Relaxed structures: Al3PAs2

Films of Al3PAs2 with (11-20) faces were cut to different thicknesses. Each has the bulk's composition, and bare surfaces. Indices refer to the conventional cell of the ordered crystal (P3m1). On the cubic axes of the simpler crystal in which P and As aren't told apart, (11-20) is of the type {110}. The in-plane lattice was held at the bulk's, and all atoms relaxed.

The (11-20) surface of Al3PAs2 (P3m1), 4.0 Å film, relaxed in r2SCAN:
12
Lattice="9.7177 0 0 0 6.872 0 0 0 14.9842" pbc="T T F"
As 8.789 5.518 6.25
As 5.529 0.981 6.251
P 2.295 3.253 6.422
Al 3.35 1.351 7.239
Al 6.607 5.914 7.226
Al 0.154 3.598 7.251
Al 0.154 0.162 7.733
Al 3.35 4.787 7.745
Al 6.607 2.478 7.758
P 2.295 6.689 8.562
As 8.789 2.082 8.735
As 5.529 4.417 8.733

The (11-20) surface of Al3PAs2 (P3m1), 6.0 Å film, relaxed in r2SCAN:
18
Lattice="9.7177 0 0 0 6.872 0 0 0 16.9683" pbc="T T F"
As 5.636 1.163 6.255
As 8.954 5.745 6.257
P 2.421 3.408 6.4
Al 6.612 5.906 6.847
Al 3.314 1.32 6.907
Al 0.161 3.604 6.868
Al 6.315 2.08 8.484
As 8.796 2.121 8.484
Al 3.067 4.411 8.484
As 5.549 4.434 8.484
P 2.325 6.716 8.484
Al 9.641 6.667 8.484
Al 3.314 1.32 10.062
Al 0.161 3.604 10.101
Al 6.612 5.906 10.122
P 2.421 3.408 10.568
As 5.636 1.163 10.713
As 8.954 5.745 10.711

The (11-20) surface of Al3PAs2 (P3m1), 7.9 Å film, relaxed in r2SCAN:
24
Lattice="9.7177 0 0 0 6.872 0 0 0 18.9525" pbc="T T F"
As 5.638 1.165 6.229
As 8.947 5.742 6.225
P 2.429 3.414 6.415
Al 6.642 5.96 6.944
Al 3.361 1.368 7.025
Al 0.193 3.656 6.964
Al 6.386 2.164 8.344
Al 9.687 6.741 8.347
Al 3.109 4.48 8.401
As 8.845 2.172 8.532
As 5.575 4.48 8.529
P 2.353 6.763 8.537
As 5.575 1.044 10.424
P 2.353 3.327 10.416
As 8.845 5.608 10.421
Al 3.109 1.044 10.552
Al 9.687 3.305 10.605
Al 6.386 5.6 10.608
Al 3.361 4.804 11.928
Al 0.193 0.22 11.989
Al 6.642 2.524 12.008
P 2.429 6.85 12.538
As 8.947 2.306 12.727
As 5.638 4.601 12.723

The (11-20) surface of Al3PAs2 (P3m1), 9.9 Å film, relaxed in r2SCAN:
30
Lattice="9.7177 0 0 0 6.872 0 0 0 20.9367" pbc="T T F"
As 5.655 1.196 6.245
As 8.975 5.778 6.238
P 2.453 3.441 6.444
Al 0.209 3.681 6.937
Al 6.66 5.982 6.911
Al 3.376 1.386 7.018
Al 6.386 2.176 8.385
Al 9.698 6.756 8.384
As 8.844 2.18 8.473
Al 3.12 4.488 8.454
As 5.584 4.49 8.47
P 2.359 6.768 8.517
Al 3.114 1.068 10.468
As 5.59 1.087 10.468
Al 9.711 3.343 10.468
P 2.386 3.37 10.468
Al 6.432 5.642 10.468
As 8.9 5.667 10.468
P 2.359 6.768 12.419
As 8.844 2.18 12.464
Al 3.12 4.488 12.482
As 5.584 4.49 12.466
Al 6.386 2.176 12.552
Al 9.698 6.756 12.552
Al 3.376 1.386 13.919
Al 0.209 3.681 14
Al 6.66 5.982 14.026
P 2.453 3.441 14.493
As 5.655 1.196 14.692
As 8.975 5.778 14.699
